Relaxed structures: BaCaPt

Films of BaCaPt with (100) faces were cut to different thicknesses. Each has the bulk's composition, and bare surfaces. Indices refer to the conventional cell of the ordered crystal (P4/nmm). The in-plane lattice was held at the bulk's, and all atoms relaxed.

BaCaPt (P4/nmm), relaxed in r2SCAN+rVV10:
{"group": "P4/nmm", "origin": 2, "cell": {"a": 4.775, "c": 8.062}, "sites": [["Ba", "2c", 0.25, 0.25, 0.6341], ["Ca", "2a", 0.25, 0.75, 0], ["Pt", "2c", 0.25, 0.25, 0.2215]]}

The (100) surface of BaCaPt (P4/nmm), 4.7 Å film, relaxed in r2SCAN:
6
Lattice="4.8101 0 0 0 8.1204 0 0 0 15.3622" pbc="T T F"
Ba 0 4.738 6.142
Ca 2.405 0.67 6.496
Pt 0 1.965 7.652
Pt 2.405 6.155 7.71
Ca 0 7.45 8.866
Ba 2.405 3.383 9.22

The (100) surface of BaCaPt (P4/nmm), 4.7 Å film, relaxed in PBEsol:
6
Lattice="4.7246 0 0 0 8.0265 0 0 0 15.3622" pbc="T T F"
Ba 0 4.69 6.171
Ca 2.362 0.661 6.495
Pt 0 1.956 7.648
Pt 2.362 6.071 7.715
Ca 0 7.366 8.867
Ba 2.362 3.336 9.191

The (100) surface of BaCaPt (P4/nmm), 4.7 Å film, relaxed in r2SCAN+rVV10:
6
Lattice="4.7736 0 0 0 8.0662 0 0 0 15.3622" pbc="T T F"
Ba 0 4.707 6.139
Ca 2.387 0.666 6.482
Pt 0 1.954 7.651
Pt 2.387 6.112 7.711
Ca 0 7.401 8.88
Ba 2.387 3.359 9.224

The (100) surface of BaCaPt (P4/nmm), 7.1 Å film, relaxed in r2SCAN:
9
Lattice="4.8101 0 0 0 8.1204 0 0 0 17.7245" pbc="T T F"
Ca 2.405 0.544 5.991
Ba 0 4.939 6.535
Pt 0 1.823 6.944
Ba 2.405 2.848 8.862
Pt 2.405 6.019 8.862
Ca 0 7.854 8.862
Pt 0 1.823 10.78
Ba 0 4.939 11.189
Ca 2.405 0.544 11.733

The (100) surface of BaCaPt (P4/nmm), 7.1 Å film, relaxed in PBEsol:
9
Lattice="4.7246 0 0 0 8.0265 0 0 0 17.7245" pbc="T T F"
Ca 2.362 0.511 6.049
Ba 0 4.886 6.605
Pt 0 1.825 6.974
Ba 2.362 2.81 8.862
Pt 2.362 5.938 8.862
Ca 0 7.776 8.862
Pt 0 1.825 10.75
Ba 0 4.886 11.12
Ca 2.362 0.511 11.675

The (100) surface of BaCaPt (P4/nmm), 7.1 Å film, relaxed in r2SCAN+rVV10:
9
Lattice="4.7736 0 0 0 8.0662 0 0 0 17.7245" pbc="T T F"
Ca 2.387 0.549 5.986
Ba 0 4.904 6.534
Pt 0 1.814 6.967
Ba 2.387 2.832 8.862
Pt 2.387 5.971 8.862
Ca 0 7.787 8.862
Pt 0 1.814 10.757
Ba 0 4.904 11.19
Ca 2.387 0.549 11.739

The (100) surface of BaCaPt (P4/nmm), 9.4 Å film, relaxed in r2SCAN:
12
Lattice="4.8101 0 0 0 8.1204 0 0 0 20.0867" pbc="T T F"
Ca 2.405 0.755 6.215
Ba 0 5.321 6.404
Pt 0 2.3 7.095
Pt 2.405 6.632 8.318
Ca 0 0.12 8.851
Ba 2.405 3.202 8.943
Ba 0 4.918 11.144
Ca 2.405 8.001 11.236
Pt 0 1.488 11.769
Pt 2.405 5.82 12.991
Ba 2.405 2.799 13.683
Ca 0 7.366 13.871

The (100) surface of BaCaPt (P4/nmm), 9.4 Å film, relaxed in PBEsol:
12
Lattice="4.7246 0 0 0 8.0265 0 0 0 20.0867" pbc="T T F"
Ca 2.362 0.705 6.274
Ba 0 5.218 6.485
Pt 0 2.249 7.138
Pt 2.362 6.479 8.372
Ca 0 0.09 8.869
Ba 2.362 3.12 8.998
Ba 0 4.907 11.089
Ca 2.362 7.936 11.218
Pt 0 1.547 11.714
Pt 2.362 5.778 12.949
Ba 2.362 2.809 13.602
Ca 0 7.322 13.813

The (100) surface of BaCaPt (P4/nmm), 9.4 Å film, relaxed in r2SCAN+rVV10:
12
Lattice="4.7736 0 0 0 8.0662 0 0 0 20.0867" pbc="T T F"
Ca 2.387 0.76 6.228
Ba 0 5.269 6.422
Pt 0 2.284 7.131
Pt 2.387 6.562 8.355
Ca 0 0.108 8.862
Ba 2.387 3.164 8.992
Ba 0 4.902 11.095
Ca 2.387 7.958 11.224
Pt 0 1.504 11.732
Pt 2.387 5.782 12.956
Ba 2.387 2.797 13.665
Ca 0 7.306 13.859

The (100) surface of BaCaPt (P4/nmm), 11.8 Å film, relaxed in r2SCAN+rVV10:
15
Lattice="4.7736 0 0 0 8.0662 0 0 0 22.449" pbc="T T F"
Ca 2.387 0.841 5.869
Ba 0 4.979 6.506
Pt 0 2.011 6.984
Ca 0 7.882 8.7
Pt 2.387 6.056 8.819
Ba 2.387 2.809 9.026
Pt 0 1.479 11.224
Ba 0 4.977 11.224
Ca 2.387 7.776 11.224
Ba 2.387 2.809 13.423
Pt 2.387 6.056 13.63
Ca 0 7.882 13.749
Pt 0 2.011 15.465
Ba 0 4.979 15.943
Ca 2.387 0.841 16.58
